Relaxed structures: LiAg2Sn

The amount of Cd in LiAg2Sn was varied, by putting it in place of one Ag atom in cells of 32, 16 and 8 atoms. In each cell the atoms and the lattice relaxed.

Cd substituting for Ag in LiAg2Sn (Fm-3m), 6.25% Cd, relaxed in PBE (VASP):
{"group": "F-43m", "cell": {"a": 13.414}, "sites": [["Ag", "4a", 0, 0, 0], ["Ag", "4b", 0, 0, 0.5], ["Ag", "4c", 0.25, 0.25, 0.25], ["Ag", "24f", 0, 0, 0.2512], ["Ag", "24g", 0, 0.25, 0.75], ["Cd", "4d", 0.25, 0.25, 0.75], ["Li", "16e", 0.122, 0.122, 0.622], ["Li", "16e", 0.1256, 0.1256, 0.1256], ["Sn", "16e", 0.1227, 0.1227, 0.8773], ["Sn", "16e", 0.1252, 0.1252, 0.3748]]}

Cd substituting for Ag in LiAg2Sn (Fm-3m), 12.5% Cd, relaxed in PBE (VASP):
{"group": "P-43m", "cell": {"a": 6.735}, "sites": [["Ag", "1a", 0, 0, 0], ["Ag", "3c", 0, 0.5, 0.5], ["Ag", "3d", 0, 0, 0.5], ["Cd", "1b", 0.5, 0.5, 0.5], ["Li", "4e", 0.2451, 0.2451, 0.7549], ["Sn", "4e", 0.2459, 0.2459, 0.2459]]}

Cd substituting for Ag in LiAg2Sn (Fm-3m), 25% Cd, relaxed in PBE (VASP):
8
Lattice="3.2911 0 3.2911 3.2911 0 -3.2911 0 7.2252 0" pbc="T T T"
Ag 1.646 1.806 -1.646
Ag 1.646 5.419 -1.646
Li 0 0.094 0
Sn 3.291 0.061 0
Li 3.291 3.519 0
Sn 0 3.551 0
Ag 1.646 1.806 1.646
Cd 1.646 5.419 1.646
